CaZn3O4 (Pm)

CaZn3O4 was modelled from MgZn3O4 (Pm; itself made from ZnO by substitution) by replacing Mg by Ca.

How was it computed?
We optimised the atoms and lattice with plane-wave PBE in our DFT code, keeping the symmetry. We then ran the hybrid HSEsol (VASP) and LAK (VASP) on the result. For comparison we relaxed it with the machine-learned potential MACE-MPA-0.

Computing times, on virtual CPUs of a shared Intel Xeon (Granite Rapids) server
Method | k-points | One run
PBE (our DFT code) | 5×8×5 | 25 s on 1 CPU
LAK (VASP) | 5×8×5 | not given
HSEsol (VASP) | 3×4×3 | not given
MACE-MPA-0 | n/a | 1.5 s on 1 CPU
One run is the wall time to compute the 8-atom cell from scratch, at fixed geometry with those k-points, plus any analysis of its bands, orbitals and charges, which differs between methods.

Where are the atoms?
Monoclinic, Pm (No. 6), with a = 5.378 Å, b = 3.410 Å, c = 5.905 Å, β = 90.7°
O 1b (0.871, 1/2, 0.693), 1a (0.372, 0, 0.829), 1a (0.868, 0, 0.142), 1b (0.420, 1/2, 0.334)
Ca 1b (0.996, 1/2, 0.336)
Zn 1b (0.500, 1/2, 0.676), 1a (0.992, 0, 0.834), 1a (0.503, 0, 0.157)

Ca has 4 O at 2.16 to 2.28 Å; Zn has 4 O at 1.94 to 2.06 Å.

What is known of its stability?
At 0 K, PBE finds no imaginary vibration at the zone centre, though MACE-MPA-0 finds it unstable, with imaginary vibration in a supercell of 32 atoms (down to 48i cm⁻¹).

What does the calculation predict?
Property | Method and value
Band gap (eV) | PBE gives 1.31, HSEsol gives 2.79, LAK gives 1.88
Formation energy (eV/atom) | PBE gives −1.742, MACE-MPA-0 gives −1.888
Volume per atom (Å³) | PBE gives 13.53, MACE-MPA-0 gives 13.67
Bulk modulus (GPa) | PBE gives 108, MACE-MPA-0 gives 106
Harmonic-mean electron mass (m_e) | PBE gives 0.220
Harmonic-mean hole mass (m_e) | PBE gives 0.76
Shear modulus (GPa) | PBE gives 31, MACE-MPA-0 gives 28

In PBE the gap is direct.